Relaxed structures: HfFe4Pd

One point defect at a time was put into HfFe4Pd: Fe vacancy; Hf-on-Pd antisite. The perfect cell has 24 atoms. Its lattice was held, and the atoms relaxed.

HfFe4Pd (F-43m), spin-polarized, relaxed in r2SCAN+rVV10:
{"group": "F-43m", "cell": {"a": 6.876}, "sites": [["Fe", "16e", 0.1251, 0.1251, 0.3749], ["Hf", "4a", 0, 0, 0], ["Pd", "4d", 0.25, 0.25, 0.75]]}

A neutral Fe vacancy in HfFe4Pd (F-43m), 24-atom cell, spin-polarized, relaxed in r2SCAN:
{"group": "R3m", "cell": {"a": 9.761, "c": 11.955}, "sites": [["Fe", "9b", 0.0013, 0.5006, 0.6256], ["Fe", "9b", 0.0835, 0.167, 0.7852], ["Fe", "9b", 0.1655, 0.0828, 0.4638], ["Fe", "18c", 0.0823, 0.4155, 0.7919], ["Hf", "3a", 0, 0, 0.997], ["Hf", "9b", 0.0026, 0.5013, 0.0011], ["Pd", "3a", 0, 0, 0.2501], ["Pd", "9b", 0.1676, 0.3352, 0.5829]]}

A neutral Fe vacancy in HfFe4Pd (F-43m), 24-atom cell, spin-polarized, relaxed in PBEsol:
{"group": "R3m", "cell": {"a": 9.55, "c": 11.696}, "sites": [["Fe", "9b", 0.0817, 0.1635, 0.7899], ["Fe", "9b", 0.1646, 0.0823, 0.4598], ["Fe", "9b", 0.167, 0.3339, 0.9585], ["Fe", "18c", 0.0001, 0.2504, 0.1249], ["Hf", "3a", 0, 0, 0.9989], ["Hf", "9b", 0.169, 0.338, 0.3334], ["Pd", "3a", 0, 0, 0.2504], ["Pd", "9b", 0.1668, 0.3336, 0.5836]]}

A neutral Fe vacancy in HfFe4Pd (F-43m), 24-atom cell, spin-polarized, relaxed in r2SCAN+rVV10:
{"group": "R3m", "cell": {"a": 9.725, "c": 11.91}, "sites": [["Fe", "9b", 0.0011, 0.5006, 0.6256], ["Fe", "9b", 0.0835, 0.167, 0.7849], ["Fe", "9b", 0.1654, 0.0827, 0.4642], ["Fe", "18c", 0.0824, 0.4156, 0.7919], ["Hf", "3a", 0, 0, 0.9969], ["Hf", "9b", 0.0025, 0.5013, 0.0011], ["Pd", "3a", 0, 0, 0.2502], ["Pd", "9b", 0.1677, 0.3353, 0.5829]]}

A neutral Hf-on-Pd antisite in HfFe4Pd (F-43m), 24-atom cell, spin-polarized, relaxed in r2SCAN:
{"group": "P-43m", "cell": {"a": 6.902}, "sites": [["Fe", "4e", 0.1249, 0.1249, 0.1249], ["Fe", "12i", 0.1261, 0.3755, 0.3755], ["Hf", "1b", 0.5, 0.5, 0.5], ["Hf", "4e", 0.2425, 0.2425, 0.7575], ["Pd", "3d", 0, 0, 0.5]]}

A neutral Hf-on-Pd antisite in HfFe4Pd (F-43m), 24-atom cell, spin-polarized, relaxed in PBEsol:
{"group": "P-43m", "cell": {"a": 6.753}, "sites": [["Fe", "4e", 0.1256, 0.1256, 0.1256], ["Fe", "12i", 0.1274, 0.3759, 0.3759], ["Hf", "1b", 0.5, 0.5, 0.5], ["Hf", "4e", 0.2426, 0.2426, 0.7574], ["Pd", "3d", 0, 0, 0.5]]}

A neutral Hf-on-Pd antisite in HfFe4Pd (F-43m), 24-atom cell, spin-polarized, relaxed in r2SCAN+rVV10:
{"group": "P-43m", "cell": {"a": 6.876}, "sites": [["Fe", "4e", 0.1249, 0.1249, 0.1249], ["Fe", "12i", 0.1261, 0.3755, 0.3755], ["Hf", "1b", 0.5, 0.5, 0.5], ["Hf", "4e", 0.2425, 0.2425, 0.7575], ["Pd", "3d", 0, 0, 0.5]]}
